Relaxed structures: CoPd3Ni3

Films of CoPd3Ni3 were cut with (010) or (110) faces. Each has the bulk's composition, and bare surfaces. Indices refer to the conventional cell of the ordered crystal (Imm2). The in-plane lattice was held at the bulk's, and all atoms relaxed.

The (010) surface of CoPd3Ni3 (Imm2), 8.9 Å film, spin-polarized, relaxed in PBEsol:
35
Lattice="18.5523 0 0 0 2.6285 0 0 0 20.0918" pbc="T T F"
Pd 6.396 1.314 6.382
Pd 17.287 1.314 6.358
Pd 1.419 1.314 6.565
Ni 9.515 1.314 6.62
Co 14.333 1.314 6.586
Ni 3.927 1.314 6.702
Ni 12.002 1.314 6.711
Pd 7.95 0 8.121
Ni 0.001 0 8.223
Pd 15.809 0 8.169
Ni 2.753 0 8.324
Co 5.179 0 8.257
Ni 13.307 0 8.322
Pd 10.683 0 8.452
Pd 1.369 1.314 10.046
Ni 3.999 1.314 10.046
Pd 6.519 1.314 10.046
Ni 9.126 1.314 10.046
Ni 12.176 1.314 10.046
Co 14.55 1.314 10.046
Pd 17.255 1.314 10.046
Pd 10.683 0 11.64
Ni 2.753 0 11.768
Co 5.179 0 11.835
Ni 13.307 0 11.77
Ni 0.001 0 11.869
Pd 15.809 0 11.923
Pd 7.95 0 11.971
Ni 3.927 1.314 13.39
Ni 12.002 1.314 13.381
Pd 1.419 1.314 13.527
Ni 9.515 1.314 13.472
Co 14.333 1.314 13.506
Pd 6.396 1.314 13.71
Pd 17.287 1.314 13.734

The (110) surface of CoPd3Ni3 (Imm2), 10.6 Å film, spin-polarized, relaxed in PBEsol:
35
Lattice="4.4138 0 0 -2.2069 9.2762 0 0 0 21.4465" pbc="T T F"
Pd 0.614 1.274 6.392
Pd 2.811 2.819 6.416
Pd -1.619 7.853 6.456
Ni 0.526 6.519 6.64
Ni 0.561 9.184 6.552
Co 0.528 4.175 6.659
Ni 2.727 5.326 6.686
Pd 3.479 1.28 8.568
Pd 1.271 2.775 8.59
Co -0.953 4.12 8.613
Pd 1.281 7.863 8.63
Ni -0.944 9.212 8.567
Ni 1.238 5.301 8.692
Ni -0.956 6.525 8.652
Pd 1.925 1.256 10.723
Pd -0.282 2.79 10.723
Co 1.925 4.121 10.723
Ni -0.282 5.298 10.723
Ni 1.925 6.516 10.723
Pd -0.282 7.864 10.723
Ni 1.925 9.224 10.723
Co 0.389 4.12 12.834
Ni 2.611 5.301 12.754
Ni 0.392 6.525 12.795
Pd -1.845 7.863 12.817
Pd 0.371 1.28 12.879
Pd 2.578 2.775 12.857
Ni 0.38 9.212 12.88
Co 3.321 4.175 14.787
Ni 1.123 5.326 14.76
Ni -1.09 6.519 14.807
Ni -1.125 9.184 14.894
Pd 1.038 2.819 15.03
Pd 1.055 7.853 14.99
Pd 3.236 1.274 15.055
